Relaxed structures: In4NSb3

In In4NSb3, every In atom was replaced by Al or Ga. Each began in the structure of In4NSb3, and the atoms and the lattice relaxed within its symmetry.

In4NSb3 (P-4m2), relaxed in LDA (SIESTA):
{"group": "P-4m2", "cell": {"a": 4.306, "c": 12.132}, "sites": [["In", "2g", 0, 0.5, 0.1427], ["In", "2g", 0, 0.5, 0.5734], ["N", "1d", 0, 0, 0.5], ["Sb", "1a", 0, 0, 0], ["Sb", "2f", 0.5, 0.5, 0.2829]]}

Al4NSb3 (P-4m2), unstable to distortion according to a learned potential, relaxed in PBEsol (VASP):
{"group": "P-4m2", "cell": {"a": 4.057, "c": 11.042}, "sites": [["Al", "2g", 0, 0.5, 0.1491], ["Al", "2g", 0, 0.5, 0.5505], ["N", "1d", 0, 0, 0.5], ["Sb", "1a", 0, 0, 0], ["Sb", "2f", 0.5, 0.5, 0.2969]]}

Al4NSb3 (P-4m2), unstable to distortion according to a learned potential, relaxed in LDA (SIESTA):
{"group": "P-4m2", "cell": {"a": 4.032, "c": 10.987}, "sites": [["Al", "2g", 0, 0.5, 0.1485], ["Al", "2g", 0, 0.5, 0.5533], ["N", "1d", 0, 0, 0.5], ["Sb", "1a", 0, 0, 0], ["Sb", "2f", 0.5, 0.5, 0.2955]]}

Ga4NSb3 (P-4m2), unstable to distortion according to a learned potential, relaxed in PBEsol (VASP):
{"group": "P-4m2", "cell": {"a": 4.04, "c": 11.439}, "sites": [["Ga", "2g", 0, 0.5, 0.1433], ["Ga", "2g", 0, 0.5, 0.5709], ["N", "1d", 0, 0, 0.5], ["Sb", "1a", 0, 0, 0], ["Sb", "2f", 0.5, 0.5, 0.2832]]}

Ga4NSb3 (P-4m2), unstable to distortion according to a learned potential, relaxed in LDA (SIESTA):
{"group": "P-4m2", "cell": {"a": 4.019, "c": 11.377}, "sites": [["Ga", "2g", 0, 0.5, 0.1429], ["Ga", "2g", 0, 0.5, 0.5723], ["N", "1d", 0, 0, 0.5], ["Sb", "1a", 0, 0, 0], ["Sb", "2f", 0.5, 0.5, 0.2827]]}

Ga4NSb3 (P-4m2), held on the lattice of In4NSb3, relaxed in PBEsol (VASP):
{"group": "P-4m2", "cell": {"a": 4.332, "c": 12.219}, "sites": [["Ga", "2g", 0, 0.5, 0.1416], ["Ga", "2g", 0, 0.5, 0.5781], ["N", "1d", 0, 0, 0.5], ["Sb", "1a", 0, 0, 0], ["Sb", "2f", 0.5, 0.5, 0.279]]}

Ga4NSb3 (P-4m2), held on the lattice of In4NSb3, relaxed in LDA (SIESTA):
{"group": "P-4m2", "cell": {"a": 4.306, "c": 12.133}, "sites": [["Ga", "2g", 0, 0.5, 0.1415], ["Ga", "2g", 0, 0.5, 0.5787], ["N", "1d", 0, 0, 0.5], ["Sb", "1a", 0, 0, 0], ["Sb", "2f", 0.5, 0.5, 0.2789]]}
